Crystal record: Te2O2I7Br (P1)

This crystal was derived from WOBr4 (I4) by replacing 87.5% of the Br by I in an ordered pattern, then replacing W by Te.

Structure relaxed by rVV10 in our DFT code. Also run on that structure: the hybrid HSE06 (our DFT code).

Computing times, on virtual CPUs of a shared AMD EPYC server
Method | k-points | One run
rVV10 (our DFT code) | 5×5×5 | 3.3 min on 2 CPUs
r2SCAN+rVV10 (our DFT code) | 5×5×5 | 77 s on 4 CPUs
HSE06 (our DFT code) | 3×3×3 | 78 s on 4 CPUs
sX-LDA (VASP) | 2×2×2 | not given
One run is the wall time to compute the 12-atom cell from scratch, at fixed geometry with those k-points, plus any analysis of its bands, orbitals and charges, which differs between methods. Semilocal runs correct the energies, forces and stresses of sX-LDA (VASP) for a coarse k-mesh, and a single run's time leaves them out.

An atom moved by 2.2 Å as the cell relaxed, so its bonds may not be those that it was built with. The cell's proportions changed by 48% as it relaxed. Spin-orbit coupling is left out of the properties listed below, though the crystal holds I and Te. The formation energy's elemental references include the Br2 molecule and the I2 molecule. The geometry comes from the rVV10 functional, which tends to make lattice constants too large, by up to about 3%.

Property | Method and value
Band gap (eV) | rVV10 gives 1.37, HSE06 gives 2.10
Formation energy (eV/atom) | rVV10 gives −0.557
Volume per atom (Å³) | rVV10 gives 37.76

In rVV10 the gap is nearly direct; the valence edge is mainly I p; the conduction edge is mainly Te p and I p. BEEF-vdW in the program VASP disagrees on the volume per atom, giving 44.91 Å³.

At 0 K, rVV10 finds no imaginary vibration at the zone centre.

The crystal is triclinic (P1). Its primitive cell in POSCAR format:
Te2O2I7Br
1.0
-4.8346 6.0634 2.4817
4.8796 5.7596 3.4542
-0.6694 -1.261 -8.599
O I Br Te
2 7 1 2
Direct
0.9859 0.9493 0.6938
0.9976 0.0059 0.2253
0.2874 0.5723 0.0176
0.3171 0.7817 0.4754
0.2835 0.18 0.1574
0.277 0.3845 0.6232
0.7112 0.4427 0.4779
0.7183 0.637 0.8814
0.7245 0.8061 0.2935
0.7067 0.2207 0.9837
0.9861 0.9626 0.9135
0.005 0.0572 0.4628